Relaxed structures: NaScAg2Cl6

In NaScAg2Cl6, one Ag atom in 8 (site 2 of 2) was replaced by Au or Hg. All runs used one cell of 40 atoms, in which the atoms and the lattice relaxed.

NaScAg2Cl6 (R3), relaxed in CAM-B3LYP:
{"group": "R3", "cell": {"a": 6.848, "c": 18.264}, "sites": [["Ag", "3a", 0, 0, 0.2844], ["Ag", "3a", 0, 0, 0.789], ["Cl", "9b", 0.0153, 0.3772, 0.2392], ["Cl", "9b", 0.0505, 0.6829, 0.0802], ["Na", "3a", 0, 0, 0.0014], ["Sc", "3a", 0, 0, 0.4971]]}

Au substituting for Ag (site 2 of 2) in NaScAg2Cl6 (R3), 1 in 8, relaxed in HSE06:
{"group": "R3", "cell": {"a": 13.655, "c": 18.384}, "sites": [["Ag", "3a", 0, 0, 0.2077], ["Ag", "9b", 0.0035, 0.5021, 0.2086], ["Ag", "9b", 0.168, 0.3362, 0.0488], ["Au", "3a", 0, 0, 0.7613], ["Cl", "9b", 0.0087, 0.8224, 0.7617], ["Cl", "9b", 0.0096, 0.3205, 0.76], ["Cl", "9b", 0.016, 0.8558, 0.4237], ["Cl", "9b", 0.0229, 0.1849, 0.9196], ["Cl", "9b", 0.0249, 0.6863, 0.9196], ["Cl", "9b", 0.1524, 0.0106, 0.5795], ["Cl", "9b", 0.1594, 0.4764, 0.9192], ["Cl", "9b", 0.1758, 0.1552, 0.0949], ["Na", "3a", 0, 0, 0.9991], ["Na", "9b", 0.1682, 0.338, 0.3304], ["Sc", "3a", 0, 0, 0.5009], ["Sc", "9b", 0.1657, 0.3349, 0.8377]]}

Au substituting for Ag (site 2 of 2) in NaScAg2Cl6 (R3), 1 in 8, relaxed in PBEsol:
{"group": "R3", "cell": {"a": 13.355, "c": 18.103}, "sites": [["Ag", "3a", 0, 0, 0.194], ["Ag", "9b", 0.0055, 0.5038, 0.1981], ["Ag", "9b", 0.1676, 0.8319, 0.0391], ["Au", "3a", 0, 0, 0.7613], ["Cl", "9b", 0.0075, 0.8218, 0.7626], ["Cl", "9b", 0.0082, 0.3501, 0.428], ["Cl", "9b", 0.0119, 0.8507, 0.4269], ["Cl", "9b", 0.0172, 0.1852, 0.9209], ["Cl", "9b", 0.0214, 0.6879, 0.9229], ["Cl", "9b", 0.1509, 0.005, 0.5853], ["Cl", "9b", 0.1659, 0.4826, 0.9226], ["Cl", "9b", 0.1735, 0.158, 0.0959], ["Na", "3a", 0, 0, 0.998], ["Na", "9b", 0.1673, 0.336, 0.3316], ["Sc", "3a", 0, 0, 0.5058], ["Sc", "9b", 0.1657, 0.3366, 0.8397]]}

Au substituting for Ag (site 2 of 2) in NaScAg2Cl6 (R3), 1 in 8, relaxed in r2SCAN:
{"group": "R3", "cell": {"a": 13.537, "c": 18.126}, "sites": [["Ag", "3a", 0, 0, 0.2011], ["Ag", "9b", 0.004, 0.502, 0.2023], ["Ag", "9b", 0.1678, 0.8318, 0.0438], ["Au", "3a", 0, 0, 0.759], ["Cl", "9b", 0.0077, 0.8208, 0.7605], ["Cl", "9b", 0.0081, 0.3211, 0.7602], ["Cl", "9b", 0.0155, 0.8542, 0.4258], ["Cl", "9b", 0.0208, 0.1829, 0.9205], ["Cl", "9b", 0.023, 0.6853, 0.9214], ["Cl", "9b", 0.1529, 0.0091, 0.5844], ["Cl", "9b", 0.1607, 0.4785, 0.9214], ["Cl", "9b", 0.1738, 0.1551, 0.0949], ["Na", "3a", 0, 0, 0.9993], ["Na", "9b", 0.1675, 0.3357, 0.3315], ["Sc", "3a", 0, 0, 0.5052], ["Sc", "9b", 0.1658, 0.3352, 0.8384]]}

Au substituting for Ag (site 2 of 2) in NaScAg2Cl6 (R3), 1 in 8, relaxed in CAM-B3LYP:
{"group": "R3", "cell": {"a": 13.7, "c": 18.34}, "sites": [["Ag", "3a", 0, 0, 0.2145], ["Ag", "9b", 0.0024, 0.5014, 0.2141], ["Ag", "9b", 0.1678, 0.3356, 0.0546], ["Au", "3a", 0, 0, 0.7581], ["Cl", "9b", 0.0086, 0.8209, 0.7596], ["Cl", "9b", 0.0092, 0.3191, 0.7586], ["Cl", "9b", 0.0166, 0.8569, 0.4227], ["Cl", "9b", 0.0245, 0.1837, 0.9185], ["Cl", "9b", 0.0257, 0.6844, 0.9181], ["Cl", "9b", 0.1534, 0.0121, 0.5793], ["Cl", "9b", 0.1572, 0.4752, 0.9179], ["Cl", "9b", 0.1758, 0.1536, 0.093], ["Na", "3a", 0, 0, 0.9987], ["Na", "9b", 0.1679, 0.337, 0.3301], ["Sc", "3a", 0, 0, 0.5004], ["Sc", "9b", 0.1659, 0.3345, 0.8362]]}

Hg substituting for Ag (site 2 of 2) in NaScAg2Cl6 (R3), 1 in 8, spin-polarized, relaxed in HSE06:
{"group": "R3", "cell": {"a": 13.74, "c": 18.335}, "sites": [["Ag", "3a", 0, 0, 0.2068], ["Ag", "9b", 0.0001, 0.5043, 0.2108], ["Ag", "9b", 0.1662, 0.8317, 0.0486], ["Cl", "9b", 0.0046, 0.802, 0.7633], ["Cl", "9b", 0.0088, 0.3575, 0.4249], ["Cl", "9b", 0.0132, 0.8555, 0.4269], ["Cl", "9b", 0.0234, 0.1832, 0.9144], ["Cl", "9b", 0.0288, 0.6874, 0.9244], ["Cl", "9b", 0.1494, 0.0051, 0.5832], ["Cl", "9b", 0.1605, 0.4766, 0.9209], ["Cl", "9b", 0.169, 0.1524, 0.0971], ["Hg", "3a", 0, 0, 0.7241], ["Na", "3a", 0, 0, 0.9968], ["Na", "9b", 0.0003, 0.4972, 0.9979], ["Sc", "3a", 0, 0, 0.5015], ["Sc", "9b", 0.1692, 0.8307, 0.8376]]}

Hg substituting for Ag (site 2 of 2) in NaScAg2Cl6 (R3), 1 in 8, spin-polarized, relaxed in PBEsol:
{"group": "R3", "cell": {"a": 13.421, "c": 18.16}, "sites": [["Ag", "3a", 0, 0, 0.1976], ["Ag", "9b", 0.0007, 0.499, 0.7067], ["Ag", "9b", 0.1632, 0.8292, 0.5335], ["Cl", "9b", 0.0002, 0.1489, 0.5834], ["Cl", "9b", 0.0025, 0.8053, 0.767], ["Cl", "9b", 0.0073, 0.3537, 0.4286], ["Cl", "9b", 0.0086, 0.8495, 0.4269], ["Cl", "9b", 0.0206, 0.186, 0.92], ["Cl", "9b", 0.0235, 0.6861, 0.9275], ["Cl", "9b", 0.1661, 0.4824, 0.9244], ["Cl", "9b", 0.1685, 0.1564, 0.0987], ["Hg", "3a", 0, 0, 0.7122], ["Na", "3a", 0, 0, 0.9985], ["Na", "9b", 0.1637, 0.3353, 0.3327], ["Sc", "3a", 0, 0, 0.5001], ["Sc", "9b", 0.1692, 0.8296, 0.8409]]}

Hg substituting for Ag (site 2 of 2) in NaScAg2Cl6 (R3), 1 in 8, spin-polarized, relaxed in r2SCAN:
{"group": "R3", "cell": {"a": 13.625, "c": 18.112}, "sites": [["Ag", "3a", 0, 0, 0.2032], ["Ag", "9b", 0.0009, 0.503, 0.2047], ["Ag", "9b", 0.1661, 0.8319, 0.0441], ["Cl", "9b", 0.004, 0.8006, 0.7624], ["Cl", "9b", 0.0091, 0.3554, 0.4262], ["Cl", "9b", 0.0135, 0.8542, 0.4276], ["Cl", "9b", 0.0225, 0.1819, 0.9162], ["Cl", "9b", 0.0259, 0.6852, 0.9255], ["Cl", "9b", 0.1506, 0.0052, 0.5858], ["Cl", "9b", 0.1618, 0.4782, 0.9235], ["Cl", "9b", 0.1673, 0.1524, 0.0971], ["Hg", "3a", 0, 0, 0.7244], ["Na", "3a", 0, 0, 0.9977], ["Na", "9b", 0.0005, 0.4971, 0.9988], ["Sc", "3a", 0, 0, 0.5032], ["Sc", "9b", 0.169, 0.8301, 0.8386]]}

Hg substituting for Ag (site 2 of 2) in NaScAg2Cl6 (R3), 1 in 8, spin-polarized, relaxed in CAM-B3LYP:
{"group": "R3", "cell": {"a": 13.77, "c": 18.326}, "sites": [["Ag", "3a", 0, 0, 0.2102], ["Ag", "9b", 0.0001, 0.5045, 0.2148], ["Ag", "9b", 0.1659, 0.831, 0.0525], ["Cl", "9b", 0.0047, 0.8007, 0.7616], ["Cl", "9b", 0.0096, 0.3583, 0.4234], ["Cl", "9b", 0.0146, 0.8568, 0.4262], ["Cl", "9b", 0.0238, 0.1815, 0.913], ["Cl", "9b", 0.0298, 0.6864, 0.9236], ["Cl", "9b", 0.1508, 0.0074, 0.5829], ["Cl", "9b", 0.1582, 0.4755, 0.9199], ["Cl", "9b", 0.1686, 0.1509, 0.0958], ["Hg", "3a", 0, 0, 0.7279], ["Na", "3a", 0, 0, 0.9963], ["Na", "9b", 0.0008, 0.4977, 0.9977], ["Sc", "3a", 0, 0, 0.5016], ["Sc", "9b", 0.1691, 0.8307, 0.8364]]}
